Relaxed structures: Ta2Mn

In Ta2Mn, every Ta atom was replaced by Nb or Hf. Each began in the structure of Ta2Mn, and the atoms and the lattice relaxed within its symmetry.

Ta2Mn (I4/mmm), relaxed in PBEsol (our DFT code):
{"group": "I4/mmm", "cell": {"a": 3.072, "c": 9.653}, "sites": [["Mn", "2a", 0, 0, 0], ["Ta", "4e", 0, 0, 0.3447]]}

Ta2Mn (I4/mmm), relaxed in AM05 (VASP):
{"group": "I4/mmm", "cell": {"a": 3.069, "c": 9.641}, "sites": [["Mn", "2a", 0, 0, 0], ["Ta", "4e", 0, 0, 0.3447]]}

Ta2Mn (I4/mmm), relaxed in rMS-RPBEl (VASP):
{"group": "I4/mmm", "cell": {"a": 3.082, "c": 9.74}, "sites": [["Mn", "2a", 0, 0, 0], ["Ta", "4e", 0, 0, 0.3452]]}

Ta2Mn (I4/mmm), relaxed in LAK (VASP):
{"group": "I4/mmm", "cell": {"a": 3.136, "c": 9.89}, "sites": [["Mn", "2a", 0, 0, 0], ["Ta", "4e", 0, 0, 0.3457]]}

Ta2Mn (I4/mmm), relaxed in HSE06 (our DFT code):
{"group": "I4/mmm", "cell": {"a": 3.092, "c": 9.757}, "sites": [["Mn", "2a", 0, 0, 0], ["Ta", "4e", 0, 0, 0.3465]]}

Ta2Mn (I4/mmm), relaxed in HSEsol+SOC (our DFT code):
{"group": "I4/mmm", "cell": {"a": 3.066, "c": 9.687}, "sites": [["Mn", "2a", 0, 0, 0], ["Ta", "4e", 0, 0, 0.3465]]}

Ta2Mn (I4/mmm), relaxed in vdW-DF-cx (SIESTA):
{"group": "I4/mmm", "cell": {"a": 3.08, "c": 9.66}, "sites": [["Mn", "2a", 0, 0, 0], ["Ta", "4e", 0, 0, 0.3444]]}

Nb2Mn (I4/mmm), relaxed in PBEsol (our DFT code):
{"group": "I4/mmm", "cell": {"a": 3.088, "c": 9.553}, "sites": [["Mn", "2a", 0, 0, 0], ["Nb", "4e", 0, 0, 0.3435]]}

Nb2Mn (I4/mmm), relaxed in AM05 (VASP):
{"group": "I4/mmm", "cell": {"a": 3.084, "c": 9.535}, "sites": [["Mn", "2a", 0, 0, 0], ["Nb", "4e", 0, 0, 0.3435]]}

Nb2Mn (I4/mmm), relaxed in rMS-RPBEl (VASP):
{"group": "I4/mmm", "cell": {"a": 3.101, "c": 9.694}, "sites": [["Mn", "2a", 0, 0, 0], ["Nb", "4e", 0, 0, 0.3446]]}

Nb2Mn (I4/mmm), relaxed in LAK (VASP):
{"group": "I4/mmm", "cell": {"a": 3.164, "c": 9.925}, "sites": [["Mn", "2a", 0, 0, 0], ["Nb", "4e", 0, 0, 0.3455]]}

Nb2Mn (I4/mmm), relaxed in HSE06 (our DFT code):
{"group": "I4/mmm", "cell": {"a": 3.093, "c": 9.73}, "sites": [["Mn", "2a", 0, 0, 0], ["Nb", "4e", 0, 0, 0.346]]}

Nb2Mn (I4/mmm), relaxed in HSEsol+SOC (our DFT code):
{"group": "I4/mmm", "cell": {"a": 3.07, "c": 9.657}, "sites": [["Mn", "2a", 0, 0, 0], ["Nb", "4e", 0, 0, 0.346]]}

Hf2Mn (I4/mmm), relaxed in PBEsol (our DFT code):
{"group": "I4/mmm", "cell": {"a": 3.164, "c": 10.305}, "sites": [["Hf", "4e", 0, 0, 0.3542], ["Mn", "2a", 0, 0, 0]]}

Hf2Mn (I4/mmm), relaxed in AM05 (VASP):
{"group": "I4/mmm", "cell": {"a": 3.159, "c": 10.287}, "sites": [["Hf", "4e", 0, 0, 0.3544], ["Mn", "2a", 0, 0, 0]]}

Hf2Mn (I4/mmm), relaxed in rMS-RPBEl (VASP):
{"group": "I4/mmm", "cell": {"a": 3.185, "c": 10.433}, "sites": [["Hf", "4e", 0, 0, 0.355], ["Mn", "2a", 0, 0, 0]]}

Hf2Mn (I4/mmm), relaxed in LAK (VASP):
{"group": "I4/mmm", "cell": {"a": 3.259, "c": 10.594}, "sites": [["Hf", "4e", 0, 0, 0.3562], ["Mn", "2a", 0, 0, 0]]}

Hf2Mn (I4/mmm), relaxed in HSE06 (our DFT code):
{"group": "I4/mmm", "cell": {"a": 3.213, "c": 10.535}, "sites": [["Hf", "4e", 0, 0, 0.3568], ["Mn", "2a", 0, 0, 0]]}

Hf2Mn (I4/mmm), relaxed in HSEsol+SOC (our DFT code):
{"group": "I4/mmm", "cell": {"a": 3.178, "c": 10.407}, "sites": [["Hf", "4e", 0, 0, 0.3566], ["Mn", "2a", 0, 0, 0]]}

Hf2Mn (I4/mmm), relaxed in vdW-DF-cx (SIESTA):
{"group": "I4/mmm", "cell": {"a": 3.172, "c": 10.339}, "sites": [["Hf", "4e", 0, 0, 0.3538], ["Mn", "2a", 0, 0, 0]]}

Hf2Mn (I4/mmm), held on the lattice of Ta2Mn, relaxed in r2SCAN (our DFT code):
{"group": "I4/mmm", "cell": {"a": 3.09, "c": 9.739}, "sites": [["Hf", "4e", 0, 0, 0.3513], ["Mn", "2a", 0, 0, 0]]}

Hf2Mn (I4/mmm), held on the lattice of Ta2Mn, relaxed in PBEsol (our DFT code):
{"group": "I4/mmm", "cell": {"a": 3.072, "c": 9.653}, "sites": [["Hf", "4e", 0, 0, 0.35], ["Mn", "2a", 0, 0, 0]]}

Hf2Mn (I4/mmm), held on the lattice of Ta2Mn, relaxed in AM05 (VASP):
{"group": "I4/mmm", "cell": {"a": 3.069, "c": 9.642}, "sites": [["Hf", "4e", 0, 0, 0.3502], ["Mn", "2a", 0, 0, 0]]}

Hf2Mn (I4/mmm), held on the lattice of Ta2Mn, relaxed in rMS-RPBEl (VASP):
{"group": "I4/mmm", "cell": {"a": 3.082, "c": 9.739}, "sites": [["Hf", "4e", 0, 0, 0.351], ["Mn", "2a", 0, 0, 0]]}

Hf2Mn (I4/mmm), held on the lattice of Ta2Mn, relaxed in LAK (VASP):
{"group": "I4/mmm", "cell": {"a": 3.136, "c": 9.889}, "sites": [["Hf", "4e", 0, 0, 0.3526], ["Mn", "2a", 0, 0, 0]]}

Hf2Mn (I4/mmm), held on the lattice of Ta2Mn, relaxed in HSE06 (our DFT code):
{"group": "I4/mmm", "cell": {"a": 3.091, "c": 9.76}, "sites": [["Hf", "4e", 0, 0, 0.3527], ["Mn", "2a", 0, 0, 0]]}

Hf2Mn (I4/mmm), held on the lattice of Ta2Mn, relaxed in HSEsol+SOC (our DFT code):
{"group": "I4/mmm", "cell": {"a": 3.066, "c": 9.69}, "sites": [["Hf", "4e", 0, 0, 0.3525], ["Mn", "2a", 0, 0, 0]]}
